Hexagonal Au3Ag2In3 from first principles

The starting structure is a calculated one from the Alexandria database (agm005576856).

How was it computed?
Our DFT code relaxed the cell in r2SCAN, with our DFT code's soft PAW datasets, plane waves to 500 eV, Gaussian smearing of 0.1 eV. A copy was also relaxed with PBEsol (our DFT code) and the machine-learned potential PET-MAD-S 1.6.

Computing times, on virtual CPUs of a shared AMD EPYC server
Method | k-points | One run
r2SCAN (our DFT code) | 5×5×6 | 97 s on 1 CPU
r2SCAN (VASP) | 5×5×6 | not given
PBEsol (our DFT code) | 5×5×6 | 56 s on 1 CPU
r2SCAN (our DFT code, second run) | 5×5×6 | 37 s on 2 CPUs
HSE06 (our DFT code) | 5×5×6 | 79 s on 16 CPUs
PET-MAD-S 1.6 | n/a | under 1 s on 1 CPU
One run is the wall time to compute the 16-atom cell from scratch, at fixed geometry with those k-points, plus any analysis of its bands, orbitals and charges, which differs between methods.

The density of states is a broadened average over interpolated bands, and can be 20% or more from the value at the Fermi level itself.

Where are the atoms?
The crystal is hexagonal (P63/mcm). Its primitive cell in POSCAR format:
Au3Ag2In3
1.0
8.1008 0 0
-4.0504 7.0155 0
0 0 5.7808
Ag In Au
4 6 6
Direct
0.3333 0.6667 0
0.6667 0.3333 0
0.6667 0.3333 0.5
0.3333 0.6667 0.5
0.7181 0 0.25
0.2819 0 0.75
0.7181 0.7181 0.75
0.2819 0.2819 0.25
0 0.7181 0.25
0 0.2819 0.75
0.3706 0 0.25
0.6294 0 0.75
0.3706 0.3706 0.75
0.6294 0.6294 0.25
0 0.3706 0.25
0 0.6294 0.75

What does the calculation predict?
Property | Method and value
Formation energy (eV/atom) | r2SCAN gives −0.186, PBEsol gives −0.158, PET-MAD-S 1.6 gives −0.168
Volume per atom (Å³) | r2SCAN gives 20.53, PBEsol gives 19.82, PET-MAD-S 1.6 gives 20.95
Density of states within 0.4 eV of E_F (states/eV per atom) | r2SCAN gives 0.27, PBEsol gives 0.27
Highest phonon at Γ (cm⁻¹) | PBEsol gives 180, PET-MAD-S 1.6 gives 162

It has no band gap in r2SCAN. It has none in HSE06 either.

What is known of its stability?
At 0 K, PBEsol finds a vibration that is very soft or unstable.